Crystal record: In2FeCo9N3 (P-3m1)

In2FeCo9N3 was derived from FeCo3N (Pm-3m) by replacing 66.7% of the Fe by In in an ordered pattern.

r2SCAN: meta-GGA DFT (VASP), gave the structure
PBEsol: plane-wave DFT (VASP), relaxed for itself
MACE-MPA-0: machine-learned potential, relaxed for itself

Computing times, on virtual CPUs of a shared Intel Xeon server
Method | k-points | One run
r2SCAN (VASP) | 7×7×5 | not given
PBEsol (VASP) | 7×7×5 | not given
MACE-MPA-0 | n/a | under 1 s on 1 CPU
PBEsol+DMFT (w2dynamics) | 8×8×6 | 14 min on 16 CPUs
One run is the wall time to compute the 15-atom cell from scratch, at fixed geometry with those k-points, plus any analysis of its bands, orbitals and charges, which differs between methods. DMFT's k-points and times are for primitive cells, which can have fewer atoms, and one run covers its bands and all the iterations of its loop.

r2SCAN tends to overstate a metal's moments. The density of states is a broadened average over interpolated bands, and can be 20% or more from the value at the Fermi level itself. The spins were started parallel, and another order may lie lower.

{"space_group": "P-3m1 (No. 164)", "abc_angstrom": [5.368, 5.368, 6.545], "angles": [90, 90, 120], "sites": [["N", "2d", 0.3333, 0.6667, 0.1652], ["N", "1b", 0, 0, 0.5], ["Fe", "1a", 0, 0, 0], ["In", "2d", 0.6667, 0.3333, 0.3384], ["Co", "3e", 0, 0.5, 0], ["Co", "6i", 0.1621, 0.3242, 0.3229]]}

Property | Method and value
Formation energy (eV/atom) | r2SCAN gives −0.044, PBEsol gives −0.132, MACE-MPA-0 gives 0.011
Spin moment per atom (μB) | r2SCAN gives 0.98, PBEsol gives 0.81
Volume per atom (Å³) | r2SCAN gives 10.89, PBEsol gives 10.58, MACE-MPA-0 gives 10.97
Bulk modulus (GPa) | MACE-MPA-0 gives 202
Density of states within 0.4 eV of E_F (states/eV per atom) | r2SCAN gives 0.46, PBEsol gives 0.80

It has no band gap in r2SCAN, and the states at the Fermi level are mainly Co d. Dynamical mean-field theory (PBEsol+DMFT in w2dynamics; U = 8.1 eV and J = 0.88 eV on Co d; U = 7.2 eV and J = 0.82 eV on Fe d; a static U of 6 eV on N p) describes the paramagnet at 600 K. Such results depend on U and J, and some true Mott insulators stay metals. The paramagnet is a metal whose carriers scatter off the localised d electrons of Fe, so no mass enhancement is given. It has unscreened d moments of up to 2.9 μB.

At 0 K, MACE-MPA-0 finds no imaginary vibration in a supercell of 60 atoms.